Relaxed structures: HfZr2S2Se4

Biaxial strain was applied to HfZr2S2Se4 in the (0001) plane. Positive strain is tensile. Indices refer to the conventional cell of the ordered crystal (P3m1). The atoms and the rest of the lattice relaxed, so that the only stress is the imposed one.

HfZr2S2Se4 (P3m1), relaxed in rVV10 (our DFT code):
{"group": "P3m1", "cell": {"a": 3.772, "c": 18.218}, "sites": [["Hf", "1a", 0, 0, 0.0075], ["S", "1b", "1/3", "2/3", 0.0831], ["S", "1b", "1/3", "2/3", 0.4136], ["Se", "1b", "1/3", "2/3", 0.7535], ["Se", "1c", "2/3", "1/3", 0.2465], ["Se", "1c", "2/3", "1/3", 0.5758], ["Se", "1c", "2/3", "1/3", 0.9183], ["Zr", "1a", 0, 0, 0.337], ["Zr", "1a", 0, 0, 0.6647]]}

HfZr2S2Se4 (P3m1), relaxed in HSE06+D3(BJ) (our DFT code):
{"group": "P3m1", "cell": {"a": 3.682, "c": 17.574}, "sites": [["Hf", "1a", 0, 0, 0.0068], ["S", "1b", "1/3", "2/3", 0.0854], ["S", "1b", "1/3", "2/3", 0.4161], ["Se", "1b", "1/3", "2/3", 0.7554], ["Se", "1c", "2/3", "1/3", 0.245], ["Se", "1c", "2/3", "1/3", 0.574], ["Se", "1c", "2/3", "1/3", 0.9158], ["Zr", "1a", 0, 0, 0.3369], ["Zr", "1a", 0, 0, 0.6647]]}

HfZr2S2Se4 (P3m1), relaxed in rev-vdW-DF2 (CP2K):
{"group": "P3m1", "cell": {"a": 3.719, "c": 18.14}, "sites": [["Hf", "1a", 0, 0, 0.0085], ["S", "1b", "1/3", "2/3", 0.084], ["S", "1b", "1/3", "2/3", 0.413], ["Se", "1b", "1/3", "2/3", 0.7537], ["Se", "1c", "2/3", "1/3", 0.2454], ["Se", "1c", "2/3", "1/3", 0.5753], ["Se", "1c", "2/3", "1/3", 0.9196], ["Zr", "1a", 0, 0, 0.3361], ["Zr", "1a", 0, 0, 0.6645]]}

HfZr2S2Se4 (P3m1), -1.5% biaxial strain in the (0001) plane, relaxed in r2SCAN+D3(BJ) (our DFT code):
{"group": "P3m1", "cell": {"a": 3.679, "c": 18.354}, "sites": [["Hf", "1a", 0, 0, 0.0068], ["S", "1b", "1/3", "2/3", 0.0825], ["S", "1b", "1/3", "2/3", 0.4137], ["Se", "1b", "1/3", "2/3", 0.7524], ["Se", "1c", "2/3", "1/3", 0.2476], ["Se", "1c", "2/3", "1/3", 0.5767], ["Se", "1c", "2/3", "1/3", 0.9191], ["Zr", "1a", 0, 0, 0.3367], ["Zr", "1a", 0, 0, 0.6646]]}

HfZr2S2Se4 (P3m1), -1.5% biaxial strain in the (0001) plane, relaxed in rVV10 (our DFT code):
{"group": "P3m1", "cell": {"a": 3.715, "c": 18.364}, "sites": [["Hf", "1a", 0, 0, 0.0073], ["S", "1b", "1/3", "2/3", 0.0839], ["S", "1b", "1/3", "2/3", 0.4145], ["Se", "1b", "1/3", "2/3", 0.7541], ["Se", "1c", "2/3", "1/3", 0.2459], ["Se", "1c", "2/3", "1/3", 0.5751], ["Se", "1c", "2/3", "1/3", 0.9177], ["Zr", "1a", 0, 0, 0.3369], ["Zr", "1a", 0, 0, 0.6646]]}

HfZr2S2Se4 (P3m1), -1.5% biaxial strain in the (0001) plane, relaxed in HSE06+D3(BJ) (our DFT code):
{"group": "P3m1", "cell": {"a": 3.627, "c": 17.675}, "sites": [["Hf", "1a", 0, 0, 0.0063], ["S", "1b", "1/3", "2/3", 0.086], ["S", "1b", "1/3", "2/3", 0.4173], ["Se", "1b", "1/3", "2/3", 0.7563], ["Se", "1c", "2/3", "1/3", 0.2444], ["Se", "1c", "2/3", "1/3", 0.5733], ["Se", "1c", "2/3", "1/3", 0.9146], ["Zr", "1a", 0, 0, 0.3371], ["Zr", "1a", 0, 0, 0.6648]]}

HfZr2S2Se4 (P3m1), -1.5% biaxial strain in the (0001) plane, relaxed in rev-vdW-DF2 (CP2K):
{"group": "P3m1", "cell": {"a": 3.663, "c": 18.279}, "sites": [["Hf", "1a", 0, 0, 0.0086], ["S", "1b", "1/3", "2/3", 0.085], ["S", "1b", "1/3", "2/3", 0.4139], ["Se", "1b", "1/3", "2/3", 0.7543], ["Se", "1c", "2/3", "1/3", 0.2447], ["Se", "1c", "2/3", "1/3", 0.5743], ["Se", "1c", "2/3", "1/3", 0.9192], ["Zr", "1a", 0, 0, 0.3359], ["Zr", "1a", 0, 0, 0.6643]]}

HfZr2S2Se4 (P3m1), -0.75% biaxial strain in the (0001) plane, relaxed in r2SCAN+D3(BJ) (our DFT code):
{"group": "P3m1", "cell": {"a": 3.707, "c": 18.296}, "sites": [["Hf", "1a", 0, 0, 0.0068], ["S", "1b", "1/3", "2/3", 0.0821], ["S", "1b", "1/3", "2/3", 0.4132], ["Se", "1b", "1/3", "2/3", 0.7521], ["Se", "1c", "2/3", "1/3", 0.2479], ["Se", "1c", "2/3", "1/3", 0.5771], ["Se", "1c", "2/3", "1/3", 0.9195], ["Zr", "1a", 0, 0, 0.3368], ["Zr", "1a", 0, 0, 0.6646]]}

HfZr2S2Se4 (P3m1), -0.75% biaxial strain in the (0001) plane, relaxed in rVV10 (our DFT code):
{"group": "P3m1", "cell": {"a": 3.743, "c": 18.297}, "sites": [["Hf", "1a", 0, 0, 0.0074], ["S", "1b", "1/3", "2/3", 0.0835], ["S", "1b", "1/3", "2/3", 0.414], ["Se", "1b", "1/3", "2/3", 0.7537], ["Se", "1c", "2/3", "1/3", 0.2463], ["Se", "1c", "2/3", "1/3", 0.5754], ["Se", "1c", "2/3", "1/3", 0.918], ["Zr", "1a", 0, 0, 0.337], ["Zr", "1a", 0, 0, 0.6646]]}

HfZr2S2Se4 (P3m1), -0.75% biaxial strain in the (0001) plane, relaxed in HSE06+D3(BJ) (our DFT code):
{"group": "P3m1", "cell": {"a": 3.655, "c": 17.63}, "sites": [["Hf", "1a", 0, 0, 0.0067], ["S", "1b", "1/3", "2/3", 0.0858], ["S", "1b", "1/3", "2/3", 0.4166], ["Se", "1b", "1/3", "2/3", 0.7558], ["Se", "1c", "2/3", "1/3", 0.2446], ["Se", "1c", "2/3", "1/3", 0.5737], ["Se", "1c", "2/3", "1/3", 0.9153], ["Zr", "1a", 0, 0, 0.3369], ["Zr", "1a", 0, 0, 0.6647]]}

HfZr2S2Se4 (P3m1), -0.75% biaxial strain in the (0001) plane, relaxed in rev-vdW-DF2 (CP2K):
{"group": "P3m1", "cell": {"a": 3.691, "c": 18.205}, "sites": [["Hf", "1a", 0, 0, 0.0085], ["S", "1b", "1/3", "2/3", 0.0845], ["S", "1b", "1/3", "2/3", 0.4135], ["Se", "1b", "1/3", "2/3", 0.754], ["Se", "1c", "2/3", "1/3", 0.245], ["Se", "1c", "2/3", "1/3", 0.5748], ["Se", "1c", "2/3", "1/3", 0.9193], ["Zr", "1a", 0, 0, 0.336], ["Zr", "1a", 0, 0, 0.6644]]}

HfZr2S2Se4 (P3m1), +0.75% biaxial strain in the (0001) plane, relaxed in r2SCAN+D3(BJ) (our DFT code):
{"group": "P3m1", "cell": {"a": 3.763, "c": 18.172}, "sites": [["Hf", "1a", 0, 0, 0.007], ["S", "1b", "1/3", "2/3", 0.0812], ["S", "1b", "1/3", "2/3", 0.4122], ["Se", "1b", "1/3", "2/3", 0.7514], ["Se", "1c", "2/3", "1/3", 0.2486], ["Se", "1c", "2/3", "1/3", 0.5779], ["Se", "1c", "2/3", "1/3", 0.9203], ["Zr", "1a", 0, 0, 0.3368], ["Zr", "1a", 0, 0, 0.6646]]}

HfZr2S2Se4 (P3m1), +0.75% biaxial strain in the (0001) plane, relaxed in rVV10 (our DFT code):
{"group": "P3m1", "cell": {"a": 3.8, "c": 18.147}, "sites": [["Hf", "1a", 0, 0, 0.0076], ["S", "1b", "1/3", "2/3", 0.0827], ["S", "1b", "1/3", "2/3", 0.4131], ["Se", "1b", "1/3", "2/3", 0.7532], ["Se", "1c", "2/3", "1/3", 0.2468], ["Se", "1c", "2/3", "1/3", 0.5762], ["Se", "1c", "2/3", "1/3", 0.9187], ["Zr", "1a", 0, 0, 0.337], ["Zr", "1a", 0, 0, 0.6647]]}

HfZr2S2Se4 (P3m1), +0.75% biaxial strain in the (0001) plane, relaxed in HSE06+D3(BJ) (our DFT code):
{"group": "P3m1", "cell": {"a": 3.71, "c": 17.521}, "sites": [["Hf", "1a", 0, 0, 0.0068], ["S", "1b", "1/3", "2/3", 0.0848], ["S", "1b", "1/3", "2/3", 0.4157], ["Se", "1b", "1/3", "2/3", 0.755], ["Se", "1c", "2/3", "1/3", 0.2455], ["Se", "1c", "2/3", "1/3", 0.5744], ["Se", "1c", "2/3", "1/3", 0.9161], ["Zr", "1a", 0, 0, 0.3371], ["Zr", "1a", 0, 0, 0.6647]]}

HfZr2S2Se4 (P3m1), +0.75% biaxial strain in the (0001) plane, relaxed in rev-vdW-DF2 (CP2K):
{"group": "P3m1", "cell": {"a": 3.747, "c": 18.07}, "sites": [["Hf", "1a", 0, 0, 0.0082], ["S", "1b", "1/3", "2/3", 0.0833], ["S", "1b", "1/3", "2/3", 0.4128], ["Se", "1b", "1/3", "2/3", 0.7536], ["Se", "1c", "2/3", "1/3", 0.2458], ["Se", "1c", "2/3", "1/3", 0.5758], ["Se", "1c", "2/3", "1/3", 0.9196], ["Zr", "1a", 0, 0, 0.3363], ["Zr", "1a", 0, 0, 0.6647]]}

HfZr2S2Se4 (P3m1), +1.5% biaxial strain in the (0001) plane, relaxed in r2SCAN+D3(BJ) (our DFT code):
{"group": "P3m1", "cell": {"a": 3.791, "c": 18.107}, "sites": [["Hf", "1a", 0, 0, 0.0071], ["S", "1b", "1/3", "2/3", 0.0808], ["S", "1b", "1/3", "2/3", 0.4117], ["Se", "1b", "1/3", "2/3", 0.751], ["Se", "1c", "2/3", "1/3", 0.249], ["Se", "1c", "2/3", "1/3", 0.5782], ["Se", "1c", "2/3", "1/3", 0.9207], ["Zr", "1a", 0, 0, 0.3369], ["Zr", "1a", 0, 0, 0.6647]]}

HfZr2S2Se4 (P3m1), +1.5% biaxial strain in the (0001) plane, relaxed in rVV10 (our DFT code):
{"group": "P3m1", "cell": {"a": 3.828, "c": 18.071}, "sites": [["Hf", "1a", 0, 0, 0.0077], ["S", "1b", "1/3", "2/3", 0.0823], ["S", "1b", "1/3", "2/3", 0.4126], ["Se", "1b", "1/3", "2/3", 0.7529], ["Se", "1c", "2/3", "1/3", 0.2471], ["Se", "1c", "2/3", "1/3", 0.5765], ["Se", "1c", "2/3", "1/3", 0.9191], ["Zr", "1a", 0, 0, 0.3371], ["Zr", "1a", 0, 0, 0.6647]]}

HfZr2S2Se4 (P3m1), +1.5% biaxial strain in the (0001) plane, relaxed in HSE06+D3(BJ) (our DFT code):
{"group": "P3m1", "cell": {"a": 3.737, "c": 17.462}, "sites": [["Hf", "1a", 0, 0, 0.0069], ["S", "1b", "1/3", "2/3", 0.0844], ["S", "1b", "1/3", "2/3", 0.4152], ["Se", "1b", "1/3", "2/3", 0.7546], ["Se", "1c", "2/3", "1/3", 0.2459], ["Se", "1c", "2/3", "1/3", 0.5748], ["Se", "1c", "2/3", "1/3", 0.9165], ["Zr", "1a", 0, 0, 0.3371], ["Zr", "1a", 0, 0, 0.6647]]}

HfZr2S2Se4 (P3m1), +1.5% biaxial strain in the (0001) plane, relaxed in rev-vdW-DF2 (CP2K):
{"group": "P3m1", "cell": {"a": 3.775, "c": 18.001}, "sites": [["Hf", "1a", 0, 0, 0.0084], ["S", "1b", "1/3", "2/3", 0.083], ["S", "1b", "1/3", "2/3", 0.4122], ["Se", "1b", "1/3", "2/3", 0.7532], ["Se", "1c", "2/3", "1/3", 0.2461], ["Se", "1c", "2/3", "1/3", 0.5761], ["Se", "1c", "2/3", "1/3", 0.92], ["Zr", "1a", 0, 0, 0.3363], ["Zr", "1a", 0, 0, 0.6647]]}

HfZr2S2Se4 (P3m1), +1.5% biaxial strain in the (0001) plane, other dimensions held, relaxed in r2SCAN+D3(BJ) (our DFT code):
{"group": "P3m1", "cell": {"a": 3.791, "c": 18.23}, "sites": [["Hf", "1a", 0, 0, 0.007], ["S", "1b", "1/3", "2/3", 0.0803], ["S", "1b", "1/3", "2/3", 0.4113], ["Se", "1b", "1/3", "2/3", 0.7505], ["Se", "1c", "2/3", "1/3", 0.2496], ["Se", "1c", "2/3", "1/3", 0.5787], ["Se", "1c", "2/3", "1/3", 0.9211], ["Zr", "1a", 0, 0, 0.3369], ["Zr", "1a", 0, 0, 0.6647]]}

HfZr2S2Se4 (P3m1), +1.5% biaxial strain in the (0001) plane, other dimensions held, relaxed in rVV10 (our DFT code):
{"group": "P3m1", "cell": {"a": 3.828, "c": 18.221}, "sites": [["Hf", "1a", 0, 0, 0.0076], ["S", "1b", "1/3", "2/3", 0.0817], ["S", "1b", "1/3", "2/3", 0.4121], ["Se", "1b", "1/3", "2/3", 0.7523], ["Se", "1c", "2/3", "1/3", 0.2478], ["Se", "1c", "2/3", "1/3", 0.5771], ["Se", "1c", "2/3", "1/3", 0.9196], ["Zr", "1a", 0, 0, 0.3371], ["Zr", "1a", 0, 0, 0.6647]]}

HfZr2S2Se4 (P3m1), +1.5% biaxial strain in the (0001) plane, other dimensions held, relaxed in HSE06+D3(BJ) (our DFT code):
{"group": "P3m1", "cell": {"a": 3.737, "c": 17.58}, "sites": [["Hf", "1a", 0, 0, 0.0067], ["S", "1b", "1/3", "2/3", 0.0838], ["S", "1b", "1/3", "2/3", 0.4148], ["Se", "1b", "1/3", "2/3", 0.7542], ["Se", "1c", "2/3", "1/3", 0.2464], ["Se", "1c", "2/3", "1/3", 0.5754], ["Se", "1c", "2/3", "1/3", 0.9168], ["Zr", "1a", 0, 0, 0.3372], ["Zr", "1a", 0, 0, 0.6648]]}

HfZr2S2Se4 (P3m1), +1.5% biaxial strain in the (0001) plane, other dimensions held, relaxed in rev-vdW-DF2 (CP2K):
{"group": "P3m1", "cell": {"a": 3.775, "c": 18.137}, "sites": [["Hf", "1a", 0, 0, 0.0085], ["S", "1b", "1/3", "2/3", 0.0827], ["S", "1b", "1/3", "2/3", 0.4116], ["Se", "1b", "1/3", "2/3", 0.7525], ["Se", "1c", "2/3", "1/3", 0.2466], ["Se", "1c", "2/3", "1/3", 0.5766], ["Se", "1c", "2/3", "1/3", 0.9207], ["Zr", "1a", 0, 0, 0.3362], ["Zr", "1a", 0, 0, 0.6646]]}
